Relaxed structures: In6Te2Se3S

Biaxial strain was applied to In6Te2Se3S in the (010) plane. Positive strain is tensile. Indices refer to the conventional cell of the ordered crystal (Cm). The atoms and the rest of the lattice relaxed, so that the only stress is the imposed one.

In6Te2Se3S (Cm), relaxed in PBE+D3(BJ) (VASP):
{"group": "Cm", "cell": {"a": 17.169, "b": 4.109, "c": 12.603, "beta": 123.33}, "sites": [["In", "2a", 0.0021, 0, 0.0088], ["In", "2a", 0.0202, 0.5, 0.3755], ["In", "2a", 0.1639, 0.5, 0.3319], ["In", "2a", 0.1776, 0, 0.6931], ["In", "2a", 0.3227, 0, 0.6532], ["In", "2a", 0.3598, 0.5, 0.0513], ["S", "2a", 0.0688, 0.5, 0.6061], ["Se", "2a", 0.1783, 0, 0.2079], ["Se", "2a", 0.3392, 0.5, 0.531], ["Se", "2a", 0.4008, 0.5, 0.2888], ["Te", "2a", 0.0117, 0.5, 0.8622], ["Te", "2a", 0.2242, 0, 0.9478]]}

In6Te2Se3S (Cm), -1.5% biaxial strain in the (010) plane, relaxed in PBE+D3(BJ) (VASP):
{"group": "Cm", "cell": {"a": 16.912, "b": 4.143, "c": 12.415, "beta": 123.33}, "sites": [["In", "2a", 0.141, 0, 0.9499], ["In", "2a", 0.1774, 0.5, 0.3477], ["In", "2a", 0.325, 0.5, 0.3092], ["In", "2a", 0.3352, 0, 0.6682], ["In", "2a", 0.4818, 0, 0.6263], ["In", "2a", 0.4965, 0.5, 0.991], ["S", "2a", 0.4338, 0, 0.3936], ["Se", "2a", 0.1012, 0, 0.7107], ["Se", "2a", 0.1578, 0, 0.4671], ["Se", "2a", 0.3182, 0.5, 0.7899], ["Te", "2a", 0.2767, 0.5, 0.0515], ["Te", "2a", 0.4862, 0, 0.1371]]}

In6Te2Se3S (Cm), -3% biaxial strain in the (010) plane, relaxed in PBE+D3(BJ) (VASP):
{"group": "Cm", "cell": {"a": 16.655, "b": 4.185, "c": 12.226, "beta": 123.33}, "sites": [["In", "2a", 0.005, 0, 0.0098], ["In", "2a", 0.0158, 0.5, 0.3713], ["In", "2a", 0.1657, 0.5, 0.3319], ["In", "2a", 0.1722, 0, 0.6876], ["In", "2a", 0.3227, 0, 0.6513], ["In", "2a", 0.3578, 0.5, 0.0484], ["S", "2a", 0.0638, 0.5, 0.6064], ["Se", "2a", 0.1855, 0, 0.2131], ["Se", "2a", 0.3454, 0.5, 0.5353], ["Se", "2a", 0.3968, 0.5, 0.2896], ["Te", "2a", 0.016, 0.5, 0.8645], ["Te", "2a", 0.2224, 0, 0.9485]]}

In6Te2Se3S (Cm), -4.5% biaxial strain in the (010) plane, relaxed in PBE+D3(BJ) (VASP):
{"group": "Cm", "cell": {"a": 16.397, "b": 4.238, "c": 12.036, "beta": 123.33}, "sites": [["In", "2a", 0.1438, 0, 0.9542], ["In", "2a", 0.1773, 0.5, 0.3492], ["In", "2a", 0.3317, 0.5, 0.3168], ["In", "2a", 0.3329, 0, 0.6676], ["In", "2a", 0.4867, 0, 0.6319], ["In", "2a", 0.493, 0.5, 0.9889], ["S", "2a", 0.4391, 0, 0.3944], ["Se", "2a", 0.1049, 0, 0.7105], ["Se", "2a", 0.1512, 0, 0.4609], ["Se", "2a", 0.3103, 0.5, 0.783], ["Te", "2a", 0.2784, 0.5, 0.0519], ["Te", "2a", 0.4817, 0, 0.1331]]}

In6Te2Se3S (Cm), -4.5% biaxial strain in the (010) plane, other dimensions held, relaxed in PBE+D3(BJ) (VASP):
{"group": "Cm", "cell": {"a": 16.397, "b": 4.109, "c": 12.036, "beta": 123.33}, "sites": [["In", "2a", 0.0077, 0, 0.012], ["In", "2a", 0.0148, 0.5, 0.3699], ["In", "2a", 0.1673, 0.5, 0.3333], ["In", "2a", 0.1691, 0, 0.6854], ["In", "2a", 0.3217, 0, 0.6514], ["In", "2a", 0.3585, 0.5, 0.0481], ["S", "2a", 0.0583, 0.5, 0.6051], ["Se", "2a", 0.1905, 0, 0.2146], ["Se", "2a", 0.3493, 0.5, 0.537], ["Se", "2a", 0.3935, 0.5, 0.2891], ["Te", "2a", 0.0176, 0.5, 0.8631], ["Te", "2a", 0.221, 0, 0.9486]]}
